Relaxed structures: ReNCl4

Hydrostatic pressure was applied to ReNCl4. The atoms and the lattice relaxed at each pressure.

ReNCl4 (I4), relaxed in r2SCAN+rVV10 (our DFT code):
{"group": "I4", "cell": {"a": 8.217, "c": 4.004}, "sites": [["Cl", "8c", 0.0756, 0.7352, 0.9128], ["N", "2a", 0, 0, 0.4166], ["Re", "2a", 0, 0, 0.0007]]}

ReNCl4 (I4), relaxed in rVV10 (our DFT code):
{"group": "I4", "cell": {"a": 8.203, "c": 4.035}, "sites": [["Cl", "8c", 0.0772, 0.7309, 0.9128], ["N", "2a", 0, 0, 0.4183], ["Re", "2a", 0, 0, 0.9991]]}

ReNCl4 (I4), relaxed in LDA (VASP):
{"group": "I4", "cell": {"a": 7.927, "c": 3.904}, "sites": [["Cl", "8c", 0.0817, 0.7269, 0.911], ["N", "2a", 0, 0, 0.4298], ["Re", "2a", 0, 0, 0.9949]]}

ReNCl4 (I4), at 2 GPa, relaxed in r2SCAN+rVV10 (our DFT code):
{"group": "I4", "cell": {"a": 7.91, "c": 3.956}, "sites": [["Cl", "8c", 0.0803, 0.7261, 0.912], ["N", "2a", 0, 0, 0.4211], ["Re", "2a", 0, 0, 0.9995]]}

ReNCl4 (I4), at 2 GPa, relaxed in rVV10 (our DFT code):
{"group": "I4", "cell": {"a": 7.932, "c": 3.986}, "sites": [["Cl", "8c", 0.0816, 0.723, 0.912], ["N", "2a", 0, 0, 0.4227], ["Re", "2a", 0, 0, 0.9978]]}

ReNCl4 (I4), at 2 GPa, relaxed in LDA (VASP):
{"group": "I4", "cell": {"a": 7.695, "c": 3.878}, "sites": [["Cl", "8c", 0.0852, 0.7198, 0.9105], ["N", "2a", 0, 0, 0.4326], ["Re", "2a", 0, 0, 0.9942]]}

ReNCl4 (I4), at 4 GPa, relaxed in r2SCAN+rVV10 (our DFT code):
{"group": "I4", "cell": {"a": 7.732, "c": 3.925}, "sites": [["Cl", "8c", 0.0835, 0.721, 0.9114], ["N", "2a", 0, 0, 0.4242], ["Re", "2a", 0, 0, 0.9988]]}

ReNCl4 (I4), at 4 GPa, relaxed in rVV10 (our DFT code):
{"group": "I4", "cell": {"a": 7.766, "c": 3.955}, "sites": [["Cl", "8c", 0.0846, 0.7182, 0.9115], ["N", "2a", 0, 0, 0.4257], ["Re", "2a", 0, 0, 0.997]]}

ReNCl4 (I4), at 4 GPa, relaxed in LDA (VASP):
{"group": "I4", "cell": {"a": 7.546, "c": 3.859}, "sites": [["Cl", "8c", 0.0879, 0.7153, 0.9101], ["N", "2a", 0, 0, 0.4345], ["Re", "2a", 0, 0, 0.9938]]}

ReNCl4 (I4), at 6 GPa, relaxed in r2SCAN+rVV10 (our DFT code):
{"group": "I4", "cell": {"a": 7.601, "c": 3.902}, "sites": [["Cl", "8c", 0.0859, 0.7172, 0.9109], ["N", "2a", 0, 0, 0.4265], ["Re", "2a", 0, 0, 0.9983]]}

ReNCl4 (I4), at 6 GPa, relaxed in rVV10 (our DFT code):
{"group": "I4", "cell": {"a": 7.64, "c": 3.932}, "sites": [["Cl", "8c", 0.087, 0.7147, 0.911], ["N", "2a", 0, 0, 0.428], ["Re", "2a", 0, 0, 0.9964]]}

ReNCl4 (I4), at 6 GPa, relaxed in LDA (VASP):
{"group": "I4", "cell": {"a": 7.431, "c": 3.844}, "sites": [["Cl", "8c", 0.0901, 0.7118, 0.9097], ["N", "2a", 0, 0, 0.4362], ["Re", "2a", 0, 0, 0.9936]]}
